Computed properties of Ti2Ta2Ru2Co3Ni3 (R3m)

This crystal was built from TiTaRuCo3 (R3m; itself made from TaCo2 by substitution) by making a 1 + 1 superlattice of Co and Ni (0001) planes ({111} on the underlying cubic axes).

Structure relaxed by r2SCAN in our DFT code. Relaxed separately: the hybrid HSE06 (our DFT code), PBEsol (our DFT code) and the machine-learned potential MACE-MPA-0.

Computing times, on virtual CPUs of a shared AMD EPYC server
Method | k-points | One run
r2SCAN (our DFT code) | 8×8×8 | 3 min on 1 CPU
r2SCAN (GPAW) | 8×8×8 | not given
PBEsol (our DFT code) | 8×8×8 | 2 min on 1 CPU
r2SCAN+rVV10 (our DFT code) | 8×8×8 | 1.7 min on 4 CPUs
HSE06 (our DFT code) | 8×8×8 | 1.8 min on 16 CPUs
HSEsol (our DFT code) | 8×8×8 | 2.2 min on 16 CPUs
MACE-MPA-0 | n/a | under 1 s on 1 CPU
One run is the wall time to compute the 12-atom cell from scratch, at fixed geometry with those k-points, plus any analysis of its bands, orbitals and charges, which differs between methods.

A machine-learned potential finds that this structure, once disturbed, distorts and gains at least 12 meV per atom. The properties listed below are for a state with no moment on Co or Ni. HSE06 tends to make a metal's bands too wide and its moments too large, so a GGA is often nearer to measurement. The density of states is a broadened average over interpolated bands, and can be 20% or more from the value at the Fermi level itself.

data_Ti2Ta2Ru2Co3Ni3
_symmetry_space_group_name_H-M 'R3m'
_symmetry_Int_Tables_number 160
_cell_length_a 4.722
_cell_length_b 4.722
_cell_length_c 24.259
_cell_angle_alpha 90
_cell_angle_beta 90
_cell_angle_gamma 120
loop_
_atom_site_label
_atom_site_fract_x
_atom_site_fract_y
_atom_site_fract_z
Ti1 0 0 0.0025
Ti2 0 0 0.5033
Ni1 0.5003 0.0007 0.0616
Co1 0.335 0.1675 0.2286
Ru1 0 0 0.8126
Ru2 0 0 0.3117
Ta1 0 0 0.1279
Ta2 0 0 0.6211

Method | Formation energy (eV/atom) | Volume per atom (Å³) | Bulk modulus (GPa) | Density of states within 0.4 eV of E_F (states/eV per atom)
r2SCAN | −0.186 | 13.01 | n/a | 1.26
HSE06 | −0.004 | 12.98 | n/a | 0.75
PBEsol | −0.269 | 12.85 | n/a | 1.32
MACE-MPA-0 | −0.273 | 13.41 | 214 | n/a

It has no band gap in r2SCAN. It has none in HSE06 or HSEsol either.

At 0 K, PBEsol finds it unstable, with imaginary vibration at the zone centre (down to 71i cm⁻¹).